Relaxed structures: Cd2SnSe3

One point defect at a time was put into Cd2SnSe3: Se-on-Sn antisite; Cd vacancy; Sn interstitial. The perfect cell has 24 atoms. Its lattice was held, and the atoms relaxed.

A neutral Se-on-Sn antisite in Cd2SnSe3 (P-3m1), 24-atom cell, relaxed in PBE:
24
Lattice="8.285 0 0 -4.1425 7.175 0 0 0 10.0644" pbc="T T T"
Se 4.12 0.108 0.022
Se 6.106 3.548 0.021
Cd -0.046 2.341 1.636
Cd -2.12 6.004 1.643
Cd 2.09 6.039 1.634
Cd 4.083 2.423 1.751
Se 6.089 1.266 3.123
Se -0.013 4.789 3.14
Se 2.002 1.207 3.243
Se 4.097 4.834 3.244
Sn 2.105 3.565 4.914
Sn 4.141 0.007 4.951
Sn 6.204 3.58 4.951
Se 8.207 0.041 5.369
Se 0.011 2.103 6.674
Se 2.322 6.11 6.675
Se 4.143 2.389 6.763
Se -1.724 5.776 6.933
Cd 2.114 1.143 8.408
Cd 4.207 4.765 8.406
Cd 6.151 1.229 8.499
Cd -0.078 4.826 8.745
Se 1.986 3.633 9.929
Se -4.128 7.163 10.023

A neutral Cd vacancy in Cd2SnSe3 (P-3m1), 24-atom cell, relaxed in PBE:
{"group": "P3m1", "cell": {"a": 8.285, "c": 10.064}, "sites": [["Cd", "1b", "1/3", "2/3", 0.1464], ["Cd", "3d", 0.0026, 0.5013, 0.8428], ["Cd", "3d", 0.3286, 0.1643, 0.1544], ["Se", "1a", 0, 0, 0.3267], ["Se", "1b", "1/3", "2/3", 0.6803], ["Se", "1c", "2/3", "1/3", 0.9979], ["Se", "3d", 0.1698, 0.3396, 0.007], ["Se", "3d", 0.3517, 0.1758, 0.6678], ["Se", "3d", 0.5058, 0.0117, 0.328], ["Sn", "1c", "2/3", "1/3", 0.5065], ["Sn", "3d", 0.166, 0.332, 0.5009]]}

A neutral Sn interstitial in Cd2SnSe3 (P-3m1), 24-atom cell, relaxed in PBE:
{"group": "P3m1", "cell": {"a": 8.285, "c": 10.064}, "sites": [["Cd", "1a", 0, 0, 0.9242], ["Cd", "1c", "2/3", "1/3", 0.844], ["Cd", "3d", 0.1903, 0.3807, 0.8394], ["Cd", "3d", 0.5022, 0.0045, 0.1726], ["Se", "1a", 0, 0, 0.6596], ["Se", "1b", "1/3", "2/3", 0.024], ["Se", "1c", "2/3", "1/3", 0.3264], ["Se", "3d", 0.1749, 0.3498, 0.3377], ["Se", "3d", 0.3579, 0.179, 0.0104], ["Se", "3d", 0.5046, 0.0092, 0.6833], ["Sn", "1a", 0, 0, 0.2162], ["Sn", "1b", "1/3", "2/3", 0.5161], ["Sn", "3d", 0.339, 0.1695, 0.5066]]}
